Relaxed structures: KNa2Pb2Cl8

In KNa2Pb2Cl8, every Na atom was replaced by Li, Rb or Cs. Each began in the structure of KNa2Pb2Cl8, and the atoms and the lattice relaxed within its symmetry.

KNa2Pb2Cl8 (P-1), relaxed in PBEsol (Quantum ESPRESSO):
{"group": "P-1", "cell": {"a": 7.929, "b": 7.966, "c": 8.046, "alpha": 64.55, "beta": 62.63, "gamma": 66.86}, "sites": [["Cl", "2i", 0.2167, 0.2694, 0.2588], ["Cl", "2i", 0.2345, 0.2931, 0.7136], ["Cl", "2i", 0.2502, 0.7288, 0.2641], ["Cl", "2i", 0.2712, 0.7356, 0.762], ["K", "1a", 0, 0, 0], ["Na", "1c", 0, 0.5, 0], ["Na", "1f", 0.5, 0, 0.5], ["Pb", "1e", 0.5, 0.5, 0], ["Pb", "1g", 0, 0.5, 0.5]]}

KLi2Pb2Cl8 (P-1), unstable to distortion according to a learned potential, relaxed in PBEsol (Quantum ESPRESSO):
{"group": "P-1", "cell": {"a": 7.424, "b": 7.562, "c": 8.008, "alpha": 71.83, "beta": 64.58, "gamma": 71.64}, "sites": [["Cl", "2i", 0.1973, 0.2959, 0.1896], ["Cl", "2i", 0.2683, 0.6823, 0.7909], ["Cl", "2i", 0.2756, 0.2303, 0.6624], ["Cl", "2i", 0.2786, 0.7432, 0.236], ["K", "1a", 0, 0, 0], ["Li", "1c", 0, 0.5, 0], ["Li", "1f", 0.5, 0, 0.5], ["Pb", "1e", 0.5, 0.5, 0], ["Pb", "1g", 0, 0.5, 0.5]]}

KRb2Pb2Cl8 (P-1), relaxed in PBEsol (Quantum ESPRESSO):
{"group": "P-1", "cell": {"a": 8.551, "b": 8.96, "c": 9.224, "alpha": 91.86, "beta": 117.23, "gamma": 117.5}, "sites": [["Cl", "2i", 0.0029, 0.7139, 0.8027], ["Cl", "2i", 0.0446, 0.3011, 0.8112], ["Cl", "2i", 0.4308, 0.6991, 0.197], ["Cl", "2i", 0.4658, 0.2684, 0.1975], ["K", "1a", 0, 0, 0], ["Pb", "1c", 0, 0.5, 0], ["Pb", "1e", 0.5, 0.5, 0], ["Rb", "1d", 0.5, 0, 0], ["Rb", "1h", 0.5, 0.5, 0.5]]}

Cs2KPb2Cl8 (P-1), relaxed in PBEsol (Quantum ESPRESSO):
{"group": "P-1", "cell": {"a": 8.629, "b": 9.166, "c": 9.642, "alpha": 91.69, "beta": 116.38, "gamma": 117.07}, "sites": [["Cl", "2i", 0.001, 0.7118, 0.8135], ["Cl", "2i", 0.0545, 0.3107, 0.8227], ["Cl", "2i", 0.4196, 0.6874, 0.1848], ["Cl", "2i", 0.4539, 0.2712, 0.1866], ["Cs", "1d", 0.5, 0, 0], ["Cs", "1h", 0.5, 0.5, 0.5], ["K", "1a", 0, 0, 0], ["Pb", "1c", 0, 0.5, 0], ["Pb", "1e", 0.5, 0.5, 0]]}
